Computed properties of In3AlN3Sb (Pm)

In3AlN3Sb was built from In3AlN3P (Pm; itself made from InN by substitution) by replacing P by Sb.

Structure relaxed by PBEsol in the program VASP. Relaxed separately: the machine-learned potential PET-OMat-S.

Computing times, on virtual CPUs of a shared server
Method | k-points | One run
PBEsol (VASP) | 7×11×6 | 3.4 min on 2 CPUs
PET-OMat-S | n/a | under 1 s on 1 CPU
One run is the wall time to compute the 8-atom cell from scratch, at fixed geometry with those k-points, plus any analysis of its bands, orbitals and charges, which differs between methods.

An atom moved by 1.0 Å as the cell relaxed, so its bonds may not be those that it was built with. The cell's proportions changed by 43% as it relaxed. The density of states is a broadened average over interpolated bands, and can be 20% or more from the value at the Fermi level itself.

The crystal is monoclinic (Pm). Its primitive cell in JSON:
{"lattice_angstrom": [[5.5374, 0.0, -0.8907], [0.0, 3.2849, 0.0], [-0.9685, 0.0, 7.7085]], "species": ["N", "N", "N", "Al", "Sb", "In", "In", "In"], "fractional": [[0.9882, 0.5, 0.2562], [0.4142, 0.0, 0.181], [0.865, 0.0, 0.9109], [0.0652, 0.0, 0.1507], [0.2322, 0.5, 0.5357], [0.6283, 0.5, 0.3195], [0.4636, 0.0, 0.9117], [0.8633, 0.5, 0.7342]]}

At 0 K, PET-OMat-S finds it unstable, with imaginary vibration in a supercell of 64 atoms (down to 68i cm⁻¹).

Formation energy (eV/atom): PBEsol gives −0.170, PET-OMat-S gives −0.125
Volume per atom (Å³): PBEsol gives 17.17, PET-OMat-S gives 17.83
Bulk modulus (GPa): PET-OMat-S gives 78
Density of states at E_F (states/eV per atom): PBEsol gives 0.16

It has no band gap in PBEsol.